Relaxed structures: Sc4ZnS2

In Sc4ZnS2, one S atom in 8 was replaced by N, P or Cl. All runs used one cell of 28 atoms, in which the atoms and the lattice relaxed.

Sc4ZnS2 (P21/m), relaxed in r2SCAN:
{"group": "P2_1/m", "cell": {"a": 3.658, "b": 12.541, "c": 6.246, "beta": 107.03}, "sites": [["S", "4f", 0.364, 0.0589, 0.728], ["Sc", "2a", 0, 0, 0], ["Sc", "2e", 0.4352, 0.25, 0.8705], ["Sc", "4f", 0.2702, 0.6217, 0.5403], ["Zn", "2e", 0.1098, 0.25, 0.2197]]}

Sc4ZnS2 (P21/m), relaxed in PBEsol:
{"group": "P2_1/m", "cell": {"a": 3.617, "b": 12.409, "c": 6.178, "beta": 107.02}, "sites": [["S", "4f", 0.3643, 0.56, 0.7285], ["Sc", "2a", 0, 0, 0], ["Sc", "2e", 0.4361, 0.75, 0.8721], ["Sc", "4f", 0.27, 0.1198, 0.5401], ["Zn", "2e", 0.1108, 0.75, 0.2214]]}

N substituting for S in Sc4ZnS2 (P21/m), 1 in 8, relaxed in r2SCAN:
28
Lattice="-1.8079 5.9203 0.0131 7.2376 0.0018 -0.0025 -3.6144 -0.0269 -12.4167" pbc="T T T"
Sc -5.254 5.764 -12.281
Sc -1.976 5.771 -12.297
N -3.615 4.279 -11.679
S 0.006 4.276 -11.684
Sc -1.973 2.846 -10.974
Sc 1.982 2.826 -10.965
Sc -3.601 5.056 -9.51
Zn -0.031 1.307 -9.42
Zn 3.654 1.253 -9.33
Sc -0.013 5.137 -9.326
Sc 1.815 2.677 -7.762
Sc -1.809 2.707 -7.742
S 3.618 4.314 -7.003
S 0.008 4.289 -6.942
Sc 0.001 -0.013 -6.19
Sc 3.622 0.007 -6.246
S -1.809 1.608 -5.465
S 1.814 1.614 -5.473
Sc 0.001 3.196 -4.666
Sc 3.621 3.221 -4.705
Sc 1.815 0.767 -3.081
Sc 5.431 0.765 -3.073
Zn -1.803 4.606 -3.075
Zn 1.811 4.597 -3.051
Sc 3.651 3.16 -1.484
Sc -0.024 3.334 -1.295
S 5.449 1.523 -0.665
S 1.789 1.619 -0.716

N substituting for S in Sc4ZnS2 (P21/m), 1 in 8, relaxed in PBEsol:
28
Lattice="-1.7893 5.8519 0.0184 7.1633 0.0019 -0.0021 -3.5781 -0.0383 -12.2938" pbc="T T T"
Sc -5.207 5.69 -12.165
Sc -1.95 5.698 -12.184
N -3.58 4.214 -11.548
S 0.006 4.214 -11.547
Sc -1.956 2.799 -10.878
Sc 1.96 2.773 -10.863
Sc -3.566 4.991 -9.423
Zn -0.038 1.295 -9.322
Zn 3.624 1.236 -9.222
Sc -0.013 5.085 -9.228
Sc 1.797 2.646 -7.658
Sc -1.789 2.673 -7.636
S 3.58 4.266 -6.951
S 0.009 4.24 -6.881
Sc 3.588 0 -6.181
Sc -0.002 -0.019 -6.131
S -1.791 1.582 -5.393
S 1.796 1.586 -5.406
Sc 3.583 3.182 -4.683
Sc 0.002 3.154 -4.642
Sc 1.796 0.749 -3.05
Sc 5.375 0.743 -3.037
Zn -1.783 4.54 -3.044
Zn 1.791 4.529 -3.018
Sc 3.615 3.12 -1.442
Sc -0.028 3.288 -1.263
S 5.393 1.499 -0.662
S 1.77 1.6 -0.719

P substituting for S in Sc4ZnS2 (P21/m), 1 in 8, relaxed in r2SCAN:
28
Lattice="-1.8356 5.9722 0.0207 7.3407 -0.0005 -0.0002 -3.6701 -0.0432 -12.573" pbc="T T T"
P -3.672 4.296 -11.81
S 0.001 4.297 -11.819
Sc -1.839 2.694 -11.03
Sc 1.838 2.69 -11.032
Zn 0.012 1.298 -9.376
Zn 3.658 1.288 -9.37
Sc -3.669 5.188 -9.414
Sc -0.001 5.171 -9.42
Sc -1.833 2.733 -7.792
Sc 1.833 2.74 -7.784
S -0.002 4.333 -7.01
S 3.672 4.329 -7.008
Sc 0 -0.021 -6.296
Sc 1.835 5.949 -6.273
S -1.834 1.597 -5.537
S 1.835 1.598 -5.536
Sc -0.001 3.199 -4.751
Sc 3.672 3.193 -4.75
Zn 1.84 4.644 -3.168
Zn -1.84 4.654 -3.168
Sc 1.844 0.758 -3.136
Sc 5.497 0.754 -3.134
Sc -0.002 3.235 -1.524
Sc 3.673 3.233 -1.535
S 1.841 1.634 -0.746
S 5.5 1.618 -0.74
Sc -1.822 5.962 0.014
Sc 1.821 5.953 0.003

P substituting for S in Sc4ZnS2 (P21/m), 1 in 8, relaxed in PBEsol:
28
Lattice="-1.8162 5.903 0.0218 7.2639 -0.0003 0 -3.6319 -0.0455 -12.4452" pbc="T T T"
P -3.633 4.244 -11.676
S 0 4.247 -11.685
Sc -1.813 2.653 -10.938
Sc 1.812 2.652 -10.94
Zn 0.014 1.29 -9.275
Zn 3.618 1.283 -9.274
Sc -3.63 5.137 -9.314
Sc -0.001 5.118 -9.325
Sc -1.814 2.701 -7.688
Sc 1.814 2.709 -7.68
S -0.002 4.286 -6.952
S 3.634 4.281 -6.947
Sc 0 -0.023 -6.229
Sc 1.816 5.878 -6.203
S -1.815 1.574 -5.467
S 1.815 1.573 -5.465
Sc 0 3.159 -4.727
Sc 3.633 3.152 -4.725
Sc 1.82 0.738 -3.102
Sc 5.444 0.739 -3.1
Zn -1.824 4.586 -3.137
Zn 1.824 4.582 -3.139
Sc 0 3.198 -1.493
Sc 3.632 3.195 -1.492
S 1.82 1.612 -0.749
S 5.444 1.603 -0.746
Sc -1.809 5.895 0.008
Sc 1.808 5.888 -0.001

Cl substituting for S in Sc4ZnS2 (P21/m), 1 in 8, relaxed in r2SCAN:
28
Lattice="-1.8274 5.9808 -0.016 7.3091 -0.0002 -0.0004 -3.6538 0.0338 -12.5368" pbc="T T T"
Cl -3.651 4.389 -11.812
S -0.004 4.395 -11.802
Sc -1.772 2.73 -11.003
Sc 1.772 2.744 -10.998
Zn -0.008 1.304 -9.393
Zn 3.663 1.348 -9.445
Sc -3.671 5.231 -9.374
Sc 0.017 5.234 -9.412
Sc -1.828 2.768 -7.806
Sc 1.829 2.767 -7.81
S 0.002 4.373 -7.022
S 3.654 4.369 -7.01
Sc -0.001 0.022 -6.271
Sc 3.656 0.016 -6.252
S 1.828 1.645 -5.536
S -1.827 1.65 -5.537
Sc 0.003 3.254 -4.755
Sc 3.651 3.253 -4.748
Sc 1.815 0.777 -3.141
Sc 5.495 0.796 -3.146
Zn -1.829 4.665 -3.116
Zn 1.831 4.689 -3.126
Sc 0.017 3.205 -1.577
Sc 3.639 3.232 -1.518
S 5.488 1.669 -0.757
S 1.821 1.605 -0.735
Sc 3.714 0.039 -0.04
Sc 7.248 0.037 -0.034

Cl substituting for S in Sc4ZnS2 (P21/m), 1 in 8, relaxed in PBEsol:
28
Lattice="-1.8067 5.9182 -0.016 7.2264 -0.0001 -0.0003 -3.6126 0.0337 -12.3962" pbc="T T T"
Cl -3.611 4.351 -11.664
S -0.002 4.354 -11.659
Sc -1.764 2.718 -10.909
Sc 1.765 2.73 -10.906
Zn -0.007 1.308 -9.303
Zn 3.621 1.342 -9.344
Sc -3.625 5.187 -9.274
Sc 0.013 5.187 -9.305
Sc -1.807 2.737 -7.698
Sc 1.808 2.734 -7.702
S 0.002 4.327 -6.955
S 3.612 4.325 -6.945
Sc 0 0.021 -6.201
Sc 1.807 5.934 -6.202
S -1.806 1.627 -5.463
S 1.807 1.624 -5.461
Sc 0.003 3.217 -4.722
Sc 3.611 3.216 -4.718
Sc 1.796 0.761 -3.106
Sc 5.431 0.774 -3.111
Zn -1.806 4.606 -3.081
Zn 1.807 4.627 -3.091
Sc 0.015 3.174 -1.521
Sc 3.6 3.2 -1.482
S 5.421 1.638 -0.761
S 1.805 1.585 -0.742
Sc 3.662 0.036 -0.019
Sc 7.176 0.034 -0.019
